Relaxed structures: CuAlS2

A uniaxial stress strained CuAlS2 along [100]. Positive strain is tensile. The atoms and the rest of the lattice relaxed, so that the only stress is the imposed one.

CuAlS2 (I-42d), -1% uniaxial strain along [100], relaxed in PBE (VASP):
{"group": "I2_12_12_1", "cell": {"a": 5.283, "b": 5.355, "c": 10.592}, "sites": [["Al", "4c", 0, 0.25, 0.8747], ["Cu", "4c", 0, 0.25, 0.3753], ["S", "4a", 0.2436, 0, 0.75], ["S", "4b", 0.25, 0.4928, 0]]}

CuAlS2 (I-42d), +1% uniaxial strain along [100], relaxed in PBE (VASP):
{"group": "I2_12_12_1", "cell": {"a": 5.318, "b": 5.39, "c": 10.51}, "sites": [["Al", "4c", 0, 0.25, 0.8747], ["Cu", "4c", 0, 0.25, 0.3753], ["S", "4a", 0.2432, 0.5, 0.75], ["S", "4b", 0.25, 0.0077, 0]]}

CuAlS2 (I-42d), +2% uniaxial strain along [100], relaxed in PBE (VASP):
{"group": "I2_12_12_1", "cell": {"a": 5.3, "b": 5.443, "c": 10.47}, "sites": [["Al", "4c", 0, 0.25, 0.8744], ["Cu", "4c", 0, 0.25, 0.3756], ["S", "4a", 0.2434, 0.5, 0.75], ["S", "4b", 0.25, 0.0085, 0]]}

CuAlS2 (I-42d), +2% uniaxial strain along [100], other dimensions held, relaxed in PBE (VASP):
{"group": "I2_12_12_1", "cell": {"a": 5.337, "b": 5.443, "c": 10.551}, "sites": [["Al", "4c", 0, 0.25, 0.8746], ["Cu", "4c", 0, 0.25, 0.3754], ["S", "4a", 0.2425, 0.5, 0.75], ["S", "4b", 0.25, 0.0088, 0]]}
